Relaxed structures: CdHg2ZnTe4

In CdHg2ZnTe4, every Cd atom was replaced by Mg, Sn or Pb. Each began in the structure of CdHg2ZnTe4, and the atoms and the lattice relaxed within its symmetry.

CdHg2ZnTe4 (P3m1), relaxed in PBEsol (our DFT code):
{"group": "P3m1", "cell": {"a": 4.509, "c": 14.884}, "sites": [["Cd", "1c", "2/3", "1/3", 0.4943], ["Hg", "1a", 0, 0, 0.7514], ["Hg", "1c", "2/3", "1/3", 0.0089], ["Te", "1a", 0, 0, 0.4265], ["Te", "1a", 0, 0, 0.9396], ["Te", "1c", "2/3", "1/3", 0.1978], ["Te", "1c", "2/3", "1/3", 0.6827], ["Zn", "1a", 0, 0, 0.249]]}

CdHg2ZnTe4 (P3m1), relaxed in LDA (VASP):
{"group": "P3m1", "cell": {"a": 4.466, "c": 14.759}, "sites": [["Cd", "1c", "2/3", "1/3", 0.4942], ["Hg", "1a", 0, 0, 0.7514], ["Hg", "1c", "2/3", "1/3", 0.0092], ["Te", "1a", 0, 0, 0.4263], ["Te", "1a", 0, 0, 0.9396], ["Te", "1c", "2/3", "1/3", 0.1981], ["Te", "1c", "2/3", "1/3", 0.6823], ["Zn", "1a", 0, 0, 0.249]]}

CdHg2ZnTe4 (P3m1), relaxed in r2SCAN+SOC (our DFT code):
{"group": "P3m1", "cell": {"a": 4.542, "c": 15.007}, "sites": [["Cd", "1c", "2/3", "1/3", 0.4947], ["Hg", "1a", 0, 0, 0.7519], ["Hg", "1c", "2/3", "1/3", 0.0084], ["Te", "1a", 0, 0, 0.4262], ["Te", "1a", 0, 0, 0.9397], ["Te", "1c", "2/3", "1/3", 0.1969], ["Te", "1c", "2/3", "1/3", 0.6834], ["Zn", "1a", 0, 0, 0.2488]]}

CdHg2ZnTe4 (P3m1), relaxed in r2SCAN0 (VASP):
{"group": "P3m1", "cell": {"a": 4.529, "c": 14.901}, "sites": [["Cd", "1c", "2/3", "1/3", 0.4947], ["Hg", "1a", 0, 0, 0.7518], ["Hg", "1c", "2/3", "1/3", 0.0079], ["Te", "1a", 0, 0, 0.4266], ["Te", "1a", 0, 0, 0.9401], ["Te", "1c", "2/3", "1/3", 0.1967], ["Te", "1c", "2/3", "1/3", 0.6839], ["Zn", "1a", 0, 0, 0.2483]]}

CdHg2ZnTe4 (P3m1), relaxed in HSE06 (our DFT code):
{"group": "P3m1", "cell": {"a": 4.559, "c": 15.011}, "sites": [["Cd", "1c", "2/3", "1/3", 0.4947], ["Hg", "1a", 0, 0, 0.7513], ["Hg", "1c", "2/3", "1/3", 0.0077], ["Te", "1a", 0, 0, 0.4271], ["Te", "1a", 0, 0, 0.9398], ["Te", "1c", "2/3", "1/3", 0.1966], ["Te", "1c", "2/3", "1/3", 0.6837], ["Zn", "1a", 0, 0, 0.249]]}

MgHg2ZnTe4 (P3m1), relaxed in r2SCAN (our DFT code):
{"group": "P3m1", "cell": {"a": 4.536, "c": 14.965}, "sites": [["Hg", "1a", 0, 0, 0.7504], ["Hg", "1c", "2/3", "1/3", 0.009], ["Mg", "1c", "2/3", "1/3", 0.4924], ["Te", "1a", 0, 0, 0.4294], ["Te", "1a", 0, 0, 0.939], ["Te", "1c", "2/3", "1/3", 0.1986], ["Te", "1c", "2/3", "1/3", 0.6797], ["Zn", "1a", 0, 0, 0.2514]]}

MgHg2ZnTe4 (P3m1), relaxed in PBEsol (our DFT code):
{"group": "P3m1", "cell": {"a": 4.501, "c": 14.839}, "sites": [["Hg", "1a", 0, 0, 0.7508], ["Hg", "1c", "2/3", "1/3", 0.0088], ["Mg", "1c", "2/3", "1/3", 0.4928], ["Te", "1a", 0, 0, 0.4284], ["Te", "1a", 0, 0, 0.9395], ["Te", "1c", "2/3", "1/3", 0.1983], ["Te", "1c", "2/3", "1/3", 0.6811], ["Zn", "1a", 0, 0, 0.2503]]}

MgHg2ZnTe4 (P3m1), relaxed in LDA (VASP):
{"group": "P3m1", "cell": {"a": 4.459, "c": 14.723}, "sites": [["Hg", "1a", 0, 0, 0.751], ["Hg", "1c", "2/3", "1/3", 0.0092], ["Mg", "1c", "2/3", "1/3", 0.4928], ["Te", "1a", 0, 0, 0.4281], ["Te", "1a", 0, 0, 0.9394], ["Te", "1c", "2/3", "1/3", 0.1985], ["Te", "1c", "2/3", "1/3", 0.6808], ["Zn", "1a", 0, 0, 0.2502]]}

MgHg2ZnTe4 (P3m1), relaxed in r2SCAN+SOC (our DFT code):
{"group": "P3m1", "cell": {"a": 4.528, "c": 14.936}, "sites": [["Hg", "1a", 0, 0, 0.7507], ["Hg", "1c", "2/3", "1/3", 0.0085], ["Mg", "1c", "2/3", "1/3", 0.4929], ["Te", "1a", 0, 0, 0.4293], ["Te", "1a", 0, 0, 0.9392], ["Te", "1c", "2/3", "1/3", 0.1979], ["Te", "1c", "2/3", "1/3", 0.6806], ["Zn", "1a", 0, 0, 0.2509]]}

MgHg2ZnTe4 (P3m1), relaxed in r2SCAN0 (VASP):
{"group": "P3m1", "cell": {"a": 4.515, "c": 14.825}, "sites": [["Hg", "1a", 0, 0, 0.7501], ["Hg", "1c", "2/3", "1/3", 0.008], ["Mg", "1c", "2/3", "1/3", 0.4928], ["Te", "1a", 0, 0, 0.4301], ["Te", "1a", 0, 0, 0.9393], ["Te", "1c", "2/3", "1/3", 0.1979], ["Te", "1c", "2/3", "1/3", 0.6807], ["Zn", "1a", 0, 0, 0.251]]}

SnHg2ZnTe4 (P3m1), unstable to distortion according to a learned potential, relaxed in PBEsol (our DFT code):
{"group": "P3m1", "cell": {"a": 4.481, "c": 15.998}, "sites": [["Hg", "1a", 0, 0, 0.7694], ["Hg", "1c", "2/3", "1/3", 0.0097], ["Sn", "1c", "2/3", "1/3", 0.4974], ["Te", "1a", 0, 0, 0.4009], ["Te", "1a", 0, 0, 0.9471], ["Te", "1c", "2/3", "1/3", 0.1885], ["Te", "1c", "2/3", "1/3", 0.7041], ["Zn", "1a", 0, 0, 0.2328]]}

SnHg2ZnTe4 (P3m1), unstable to distortion according to a learned potential, relaxed in LDA (VASP):
{"group": "P3m1", "cell": {"a": 4.438, "c": 15.866}, "sites": [["Hg", "1a", 0, 0, 0.7698], ["Hg", "1c", "2/3", "1/3", 0.0104], ["Sn", "1c", "2/3", "1/3", 0.4976], ["Te", "1a", 0, 0, 0.4002], ["Te", "1a", 0, 0, 0.9469], ["Te", "1c", "2/3", "1/3", 0.1887], ["Te", "1c", "2/3", "1/3", 0.7036], ["Zn", "1a", 0, 0, 0.2328]]}

SnHg2ZnTe4 (P3m1), unstable to distortion according to a learned potential, relaxed in r2SCAN+SOC (our DFT code):
{"group": "P3m1", "cell": {"a": 4.508, "c": 16.223}, "sites": [["Hg", "1a", 0, 0, 0.7704], ["Hg", "1c", "2/3", "1/3", 0.009], ["Sn", "1c", "2/3", "1/3", 0.4961], ["Te", "1a", 0, 0, 0.4002], ["Te", "1a", 0, 0, 0.948], ["Te", "1c", "2/3", "1/3", 0.1878], ["Te", "1c", "2/3", "1/3", 0.7067], ["Zn", "1a", 0, 0, 0.2318]]}

SnHg2ZnTe4 (P3m1), unstable to distortion according to a learned potential, relaxed in r2SCAN0 (VASP):
{"group": "P3m1", "cell": {"a": 4.494, "c": 16.148}, "sites": [["Hg", "1a", 0, 0, 0.7706], ["Hg", "1c", "2/3", "1/3", 0.0085], ["Sn", "1c", "2/3", "1/3", 0.4961], ["Te", "1a", 0, 0, 0.4003], ["Te", "1a", 0, 0, 0.9488], ["Te", "1c", "2/3", "1/3", 0.1876], ["Te", "1c", "2/3", "1/3", 0.7078], ["Zn", "1a", 0, 0, 0.2303]]}

SnHg2ZnTe4 (P3m1), unstable to distortion according to a learned potential, relaxed in HSE06 (our DFT code):
{"group": "P3m1", "cell": {"a": 4.53, "c": 16.211}, "sites": [["Hg", "1a", 0, 0, 0.7694], ["Hg", "1c", "2/3", "1/3", 0.0081], ["Sn", "1c", "2/3", "1/3", 0.4962], ["Te", "1a", 0, 0, 0.4016], ["Te", "1a", 0, 0, 0.9481], ["Te", "1c", "2/3", "1/3", 0.1878], ["Te", "1c", "2/3", "1/3", 0.7069], ["Zn", "1a", 0, 0, 0.2318]]}

PbHg2ZnTe4 (P3m1), unstable to distortion according to a learned potential, relaxed in PBEsol (our DFT code):
{"group": "P3m1", "cell": {"a": 4.504, "c": 16.002}, "sites": [["Hg", "1a", 0, 0, 0.7701], ["Hg", "1c", "2/3", "1/3", 0.0093], ["Pb", "1c", "2/3", "1/3", 0.4984], ["Te", "1a", 0, 0, 0.3991], ["Te", "1a", 0, 0, 0.9476], ["Te", "1c", "2/3", "1/3", 0.1879], ["Te", "1c", "2/3", "1/3", 0.706], ["Zn", "1a", 0, 0, 0.2318]]}

PbHg2ZnTe4 (P3m1), unstable to distortion according to a learned potential, relaxed in LDA (VASP):
{"group": "P3m1", "cell": {"a": 4.459, "c": 15.871}, "sites": [["Hg", "1a", 0, 0, 0.7703], ["Hg", "1c", "2/3", "1/3", 0.0099], ["Pb", "1c", "2/3", "1/3", 0.4987], ["Te", "1a", 0, 0, 0.3985], ["Te", "1a", 0, 0, 0.9473], ["Te", "1c", "2/3", "1/3", 0.188], ["Te", "1c", "2/3", "1/3", 0.7055], ["Zn", "1a", 0, 0, 0.2318]]}

PbHg2ZnTe4 (P3m1), unstable to distortion according to a learned potential, relaxed in r2SCAN+SOC (our DFT code):
{"group": "P3m1", "cell": {"a": 4.533, "c": 16.193}, "sites": [["Hg", "1a", 0, 0, 0.7707], ["Hg", "1c", "2/3", "1/3", 0.0087], ["Pb", "1c", "2/3", "1/3", 0.4976], ["Te", "1a", 0, 0, 0.3986], ["Te", "1a", 0, 0, 0.9481], ["Te", "1c", "2/3", "1/3", 0.1872], ["Te", "1c", "2/3", "1/3", 0.7079], ["Zn", "1a", 0, 0, 0.2312]]}

PbHg2ZnTe4 (P3m1), unstable to distortion according to a learned potential, relaxed in r2SCAN0 (VASP):
{"group": "P3m1", "cell": {"a": 4.52, "c": 16.095}, "sites": [["Hg", "1a", 0, 0, 0.7708], ["Hg", "1c", "2/3", "1/3", 0.0083], ["Pb", "1c", "2/3", "1/3", 0.4977], ["Te", "1a", 0, 0, 0.3991], ["Te", "1a", 0, 0, 0.9486], ["Te", "1c", "2/3", "1/3", 0.187], ["Te", "1c", "2/3", "1/3", 0.7083], ["Zn", "1a", 0, 0, 0.2302]]}

PbHg2ZnTe4 (P3m1), unstable to distortion according to a learned potential, relaxed in HSE06 (our DFT code):
{"group": "P3m1", "cell": {"a": 4.555, "c": 16.177}, "sites": [["Hg", "1a", 0, 0, 0.7699], ["Hg", "1c", "2/3", "1/3", 0.0078], ["Pb", "1c", "2/3", "1/3", 0.4976], ["Te", "1a", 0, 0, 0.4002], ["Te", "1a", 0, 0, 0.9482], ["Te", "1c", "2/3", "1/3", 0.1871], ["Te", "1c", "2/3", "1/3", 0.7079], ["Zn", "1a", 0, 0, 0.2313]]}

MgHg2ZnTe4 (P3m1), held on the lattice of CdHg2ZnTe4, relaxed in r2SCAN (our DFT code):
{"group": "P3m1", "cell": {"a": 4.55, "c": 15.031}, "sites": [["Hg", "1a", 0, 0, 0.7504], ["Hg", "1c", "2/3", "1/3", 0.0089], ["Mg", "1c", "2/3", "1/3", 0.4925], ["Te", "1a", 0, 0, 0.4293], ["Te", "1a", 0, 0, 0.939], ["Te", "1c", "2/3", "1/3", 0.1985], ["Te", "1c", "2/3", "1/3", 0.6798], ["Zn", "1a", 0, 0, 0.2515]]}

MgHg2ZnTe4 (P3m1), held on the lattice of CdHg2ZnTe4, relaxed in PBEsol (our DFT code):
{"group": "P3m1", "cell": {"a": 4.509, "c": 14.885}, "sites": [["Hg", "1a", 0, 0, 0.7509], ["Hg", "1c", "2/3", "1/3", 0.0087], ["Mg", "1c", "2/3", "1/3", 0.4929], ["Te", "1a", 0, 0, 0.4283], ["Te", "1a", 0, 0, 0.9394], ["Te", "1c", "2/3", "1/3", 0.1981], ["Te", "1c", "2/3", "1/3", 0.6812], ["Zn", "1a", 0, 0, 0.2504]]}

MgHg2ZnTe4 (P3m1), held on the lattice of CdHg2ZnTe4, relaxed in LDA (VASP):
{"group": "P3m1", "cell": {"a": 4.466, "c": 14.759}, "sites": [["Hg", "1a", 0, 0, 0.751], ["Hg", "1c", "2/3", "1/3", 0.0091], ["Mg", "1c", "2/3", "1/3", 0.4929], ["Te", "1a", 0, 0, 0.428], ["Te", "1a", 0, 0, 0.9394], ["Te", "1c", "2/3", "1/3", 0.1984], ["Te", "1c", "2/3", "1/3", 0.6809], ["Zn", "1a", 0, 0, 0.2503]]}

MgHg2ZnTe4 (P3m1), held on the lattice of CdHg2ZnTe4, relaxed in r2SCAN+SOC (our DFT code):
{"group": "P3m1", "cell": {"a": 4.542, "c": 15.007}, "sites": [["Hg", "1a", 0, 0, 0.7508], ["Hg", "1c", "2/3", "1/3", 0.0084], ["Mg", "1c", "2/3", "1/3", 0.493], ["Te", "1a", 0, 0, 0.4292], ["Te", "1a", 0, 0, 0.9391], ["Te", "1c", "2/3", "1/3", 0.1977], ["Te", "1c", "2/3", "1/3", 0.6807], ["Zn", "1a", 0, 0, 0.251]]}

MgHg2ZnTe4 (P3m1), held on the lattice of CdHg2ZnTe4, relaxed in r2SCAN0 (VASP):
{"group": "P3m1", "cell": {"a": 4.528, "c": 14.902}, "sites": [["Hg", "1a", 0, 0, 0.7502], ["Hg", "1c", "2/3", "1/3", 0.008], ["Mg", "1c", "2/3", "1/3", 0.4929], ["Te", "1a", 0, 0, 0.43], ["Te", "1a", 0, 0, 0.9392], ["Te", "1c", "2/3", "1/3", 0.1977], ["Te", "1c", "2/3", "1/3", 0.6808], ["Zn", "1a", 0, 0, 0.2512]]}

MgHg2ZnTe4 (P3m1), held on the lattice of CdHg2ZnTe4, relaxed in HSE06 (our DFT code):
{"group": "P3m1", "cell": {"a": 4.559, "c": 15.011}, "sites": [["Hg", "1a", 0, 0, 0.7501], ["Hg", "1c", "2/3", "1/3", 0.0078], ["Mg", "1c", "2/3", "1/3", 0.4931], ["Te", "1a", 0, 0, 0.4301], ["Te", "1a", 0, 0, 0.9392], ["Te", "1c", "2/3", "1/3", 0.1975], ["Te", "1c", "2/3", "1/3", 0.681], ["Zn", "1a", 0, 0, 0.2512]]}
